Orthorhombic Zn3Si from first principles

Zn3Si was modelled from Cu3Si (Pmm2) by replacing Cu by Zn.

How was it computed?
Our DFT code relaxed the cell in PBEsol, with our DFT code's soft PAW datasets, plane waves to 420 eV, Gaussian smearing of 0.1 eV. A copy was also relaxed with the hybrid HSE06 (our DFT code) and the machine-learned potential PET-MAD-S 1.6.

Computing times, on virtual CPUs of a shared AMD EPYC server
Method | k-points | One run
PBEsol (our DFT code) | 15×10×9 | 43 s on 1 CPU
mBEEF (VASP) | 15×10×9 | not given
r2SCAN (VASP) | 15×10×9 | not given
HISS (our DFT code) | 12×8×7 | 46 s on 4 CPUs
HSE06 (our DFT code) | 12×8×7 | 45 s on 4 CPUs
PET-MAD-S 1.6 | n/a | under 1 s on 1 CPU
One run is the wall time to compute the 4-atom cell from scratch, at fixed geometry with those k-points, plus any analysis of its bands, orbitals and charges, which differs between methods.

A machine-learned potential finds that this structure, once disturbed, distorts and gains at least 42 meV per atom. The Fermi velocity is from interpolated bands, which at times puts it 10 to 20% too low. HSE06 tends to make a metal's bands too wide and its moments too large, so a GGA is often nearer to measurement. The density of states is a broadened average over interpolated bands, and can be 20% or more from the value at the Fermi level itself.

Where are the atoms?
{"space_group": "Pmm2 (No. 25)", "abc_angstrom": [2.801, 4.757, 4.422], "angles": [90, 90, 90], "sites": [["Si", "1d", 0.5, 0.5, 0.8155], ["Zn", "1a", 0, 0, 0.0232], ["Zn", "1b", 0, 0.5, 0.3175], ["Zn", "1c", 0.5, 0, 0.5234]]}

What is known of its stability?
At 0 K, PBEsol finds it unstable against strain. In PBEsol it is unstable against its elements.

What does the calculation predict?
Property | Method and value
Formation energy (eV/atom) | PBEsol gives 0.188, HSE06 gives 0.250, PET-MAD-S 1.6 gives 0.225
Volume per atom (Å³) | PBEsol gives 14.73, HSE06 gives 15.68, PET-MAD-S 1.6 gives 14.85
Density of states at E_F (states/eV per atom) | PBEsol gives 0.30, HSE06 gives 0.27
Highest phonon at Γ (cm⁻¹) | PBEsol gives 271, PET-MAD-S 1.6 gives 258
Mean Fermi velocity (10⁵ m/s) | PBEsol gives 11.9, HSE06 gives 12.4

It has no band gap in PBEsol. It has none in HISS or HSE06 either.